Relaxed structures: Pb2ZrTiO6

Hydrostatic pressure was applied to Pb2ZrTiO6. The atoms and the lattice relaxed at each pressure.

Pb2ZrTiO6 (P4/mmm), unstable to distortion according to a learned potential, relaxed in r2SCAN+rVV10 (VASP):
{"group": "P4/mmm", "cell": {"a": 4.062, "c": 8.042}, "sites": [["O", "2e", 0, 0.5, 0.5], ["O", "2f", 0, 0.5, 0], ["O", "2h", 0.5, 0.5, 0.2372], ["Pb", "2g", 0, 0, 0.2363], ["Ti", "1c", 0.5, 0.5, 0], ["Zr", "1d", 0.5, 0.5, 0.5]]}

Pb2ZrTiO6 (P4/mmm), at 3 GPa, relaxed in r2SCAN (VASP):
{"group": "P4/mmm", "cell": {"a": 4.05, "c": 8.019}, "sites": [["O", "2e", 0, 0.5, 0.5], ["O", "2f", 0, 0.5, 0], ["O", "2h", 0.5, 0.5, 0.2374], ["Pb", "2g", 0, 0, 0.2365], ["Ti", "1c", 0.5, 0.5, 0], ["Zr", "1d", 0.5, 0.5, 0.5]]}

Pb2ZrTiO6 (P4/mmm), at 3 GPa, relaxed in r2SCAN+rVV10 (VASP):
{"group": "P4/mmm", "cell": {"a": 4.04, "c": 8.001}, "sites": [["O", "2e", 0, 0.5, 0.5], ["O", "2f", 0, 0.5, 0], ["O", "2h", 0.5, 0.5, 0.2375], ["Pb", "2g", 0, 0, 0.2368], ["Ti", "1c", 0.5, 0.5, 0], ["Zr", "1d", 0.5, 0.5, 0.5]]}

Pb2ZrTiO6 (P4/mmm), at 6 GPa, relaxed in r2SCAN (VASP):
{"group": "P4/mmm", "cell": {"a": 4.029, "c": 7.979}, "sites": [["O", "2e", 0, 0.5, 0.5], ["O", "2f", 0, 0.5, 0], ["O", "2h", 0.5, 0.5, 0.2376], ["Pb", "2g", 0, 0, 0.237], ["Ti", "1c", 0.5, 0.5, 0], ["Zr", "1d", 0.5, 0.5, 0.5]]}

Pb2ZrTiO6 (P4/mmm), at 6 GPa, relaxed in r2SCAN+rVV10 (VASP):
{"group": "P4/mmm", "cell": {"a": 4.02, "c": 7.962}, "sites": [["O", "2e", 0, 0.5, 0.5], ["O", "2f", 0, 0.5, 0], ["O", "2h", 0.5, 0.5, 0.2377], ["Pb", "2g", 0, 0, 0.2373], ["Ti", "1c", 0.5, 0.5, 0], ["Zr", "1d", 0.5, 0.5, 0.5]]}

Pb2ZrTiO6 (P4/mmm), at 9 GPa, relaxed in r2SCAN (VASP):
{"group": "P4/mmm", "cell": {"a": 4.01, "c": 7.942}, "sites": [["O", "2e", 0, 0.5, 0.5], ["O", "2f", 0, 0.5, 0], ["O", "2h", 0.5, 0.5, 0.2377], ["Pb", "2g", 0, 0, 0.2374], ["Ti", "1c", 0.5, 0.5, 0], ["Zr", "1d", 0.5, 0.5, 0.5]]}

Pb2ZrTiO6 (P4/mmm), at 9 GPa, relaxed in r2SCAN+rVV10 (VASP):
{"group": "P4/mmm", "cell": {"a": 4.001, "c": 7.925}, "sites": [["O", "2e", 0, 0.5, 0.5], ["O", "2f", 0, 0.5, 0], ["O", "2h", 0.5, 0.5, 0.2379], ["Pb", "2g", 0, 0, 0.2377], ["Ti", "1c", 0.5, 0.5, 0], ["Zr", "1d", 0.5, 0.5, 0.5]]}

Pb2ZrTiO6 (P4/mmm), at 12 GPa, relaxed in r2SCAN (VASP):
{"group": "P4/mmm", "cell": {"a": 3.992, "c": 7.907}, "sites": [["O", "2e", 0, 0.5, 0.5], ["O", "2f", 0, 0.5, 0], ["O", "2h", 0.5, 0.5, 0.2379], ["Pb", "2g", 0, 0, 0.2378], ["Ti", "1c", 0.5, 0.5, 0], ["Zr", "1d", 0.5, 0.5, 0.5]]}

Pb2ZrTiO6 (P4/mmm), at 12 GPa, relaxed in r2SCAN+rVV10 (VASP):
{"group": "P4/mmm", "cell": {"a": 3.983, "c": 7.891}, "sites": [["O", "2e", 0, 0.5, 0.5], ["O", "2f", 0, 0.5, 0], ["O", "2h", 0.5, 0.5, 0.238], ["Pb", "2g", 0, 0, 0.2381], ["Ti", "1c", 0.5, 0.5, 0], ["Zr", "1d", 0.5, 0.5, 0.5]]}
